Relaxed structures: CCl2F2

Hydrostatic pressure was applied to CCl2F2. The atoms and the lattice relaxed at each pressure.

CCl2F2 (Fdd2), relaxed in HSE06+D3 (VASP):
{"group": "Fdd2", "cell": {"a": 10.538, "b": 15.431, "c": 5.124}, "sites": [["C", "8a", 0, 0, 0.0006], ["Cl", "16b", 0.1229, 0.2852, 0.0613], ["F", "16b", 0.0386, 0.4351, 0.6564]]}

CCl2F2 (Fdd2), relaxed in rev-vdW-DF2 (Quantum ESPRESSO):
{"group": "Fdd2", "cell": {"a": 10.257, "b": 14.997, "c": 5.11}, "sites": [["C", "8a", 0, 0, 0.9973], ["Cl", "16b", 0.1156, 0.2161, 0.4421], ["F", "16b", 0.037, 0.068, 0.8413]]}

CCl2F2 (Fdd2), relaxed in r2SCAN+D3(BJ) (VASP):
{"group": "Fdd2", "cell": {"a": 10.066, "b": 14.773, "c": 5.062}, "sites": [["C", "8a", 0, 0, 0], ["Cl", "16b", 0.116, 0.2867, 0.0584], ["F", "16b", 0.0405, 0.4318, 0.6596]]}

CCl2F2 (Fdd2), at 1 GPa, relaxed in HSE06+D3 (VASP):
{"group": "Fdd2", "cell": {"a": 10.123, "b": 14.757, "c": 4.951}, "sites": [["C", "8a", 0, 0, 0.9992], ["Cl", "16b", 0.1168, 0.2156, 0.4447], ["F", "16b", 0.0378, 0.0684, 0.8377]]}

CCl2F2 (Fdd2), at 1 GPa, relaxed in rev-vdW-DF2 (Quantum ESPRESSO):
{"group": "Fdd2", "cell": {"a": 9.904, "b": 14.447, "c": 5.005}, "sites": [["C", "8a", 0, 0, 0.9972], ["Cl", "16b", 0.1109, 0.2156, 0.4457], ["F", "16b", 0.0376, 0.0707, 0.8376]]}

CCl2F2 (Fdd2), at 1 GPa, relaxed in r2SCAN+D3(BJ) (VASP):
{"group": "Fdd2", "cell": {"a": 9.778, "b": 14.298, "c": 4.979}, "sites": [["C", "8a", 0, 0, 0.0001], ["Cl", "16b", 0.1118, 0.2135, 0.4444], ["F", "16b", 0.0403, 0.0707, 0.8375]]}

CCl2F2 (Fdd2), at 2 GPa, relaxed in HSE06+D3 (VASP):
{"group": "Fdd2", "cell": {"a": 9.888, "b": 14.401, "c": 4.871}, "sites": [["C", "8a", 0, 0, 0.0008], ["Cl", "16b", 0.1136, 0.2845, 0.0525], ["F", "16b", 0.0379, 0.4298, 0.6651]]}

CCl2F2 (Fdd2), at 2 GPa, relaxed in rev-vdW-DF2 (Quantum ESPRESSO):
{"group": "Fdd2", "cell": {"a": 9.693, "b": 14.126, "c": 4.95}, "sites": [["C", "8a", 0, 0, 0.0027], ["Cl", "16b", 0.1081, 0.2846, 0.0523], ["F", "16b", 0.038, 0.4277, 0.6643]]}

CCl2F2 (Fdd2), at 2 GPa, relaxed in r2SCAN+D3(BJ) (VASP):
{"group": "Fdd2", "cell": {"a": 9.583, "b": 14.003, "c": 4.937}, "sites": [["C", "8a", 0, 0, 0.9998], ["Cl", "16b", 0.109, 0.2866, 0.0542], ["F", "16b", 0.0405, 0.4277, 0.6639]]}

CCl2F2 (Fdd2), at 3 GPa, relaxed in HSE06+D3 (VASP):
{"group": "Fdd2", "cell": {"a": 9.729, "b": 14.153, "c": 4.817}, "sites": [["C", "8a", 0, 0, 0.0009], ["Cl", "16b", 0.1113, 0.2842, 0.0504], ["F", "16b", 0.0376, 0.4284, 0.6671]]}

CCl2F2 (Fdd2), at 3 GPa, relaxed in rev-vdW-DF2 (Quantum ESPRESSO):
{"group": "Fdd2", "cell": {"a": 9.531, "b": 13.894, "c": 4.915}, "sites": [["C", "8a", 0, 0, 0.9974], ["Cl", "16b", 0.106, 0.215, 0.4489], ["F", "16b", 0.0385, 0.0735, 0.8344]]}

CCl2F2 (Fdd2), at 3 GPa, relaxed in r2SCAN+D3(BJ) (VASP):
{"group": "Fdd2", "cell": {"a": 9.44, "b": 13.78, "c": 4.908}, "sites": [["C", "8a", 0, 0, 0.0003], ["Cl", "16b", 0.107, 0.2133, 0.4468], ["F", "16b", 0.0405, 0.0736, 0.835]]}

CCl2F2 (Fdd2), at 4 GPa, relaxed in HSE06+D3 (VASP):
{"group": "Fdd2", "cell": {"a": 9.579, "b": 13.951, "c": 4.789}, "sites": [["C", "8a", 0, 0, 0.9992], ["Cl", "16b", 0.1094, 0.2154, 0.4506], ["F", "16b", 0.0381, 0.0726, 0.8318]]}

CCl2F2 (Fdd2), at 4 GPa, relaxed in rev-vdW-DF2 (Quantum ESPRESSO):
{"group": "Fdd2", "cell": {"a": 9.385, "b": 13.672, "c": 4.91}, "sites": [["C", "8a", 0, 0, 0.9977], ["Cl", "16b", 0.1041, 0.2145, 0.4489], ["F", "16b", 0.0391, 0.0746, 0.8343]]}

CCl2F2 (Fdd2), at 4 GPa, relaxed in r2SCAN+D3(BJ) (VASP):
{"group": "Fdd2", "cell": {"a": 9.313, "b": 13.592, "c": 4.894}, "sites": [["C", "8a", 0, 0, 0.0005], ["Cl", "16b", 0.1052, 0.2131, 0.4472], ["F", "16b", 0.0408, 0.0746, 0.8345]]}
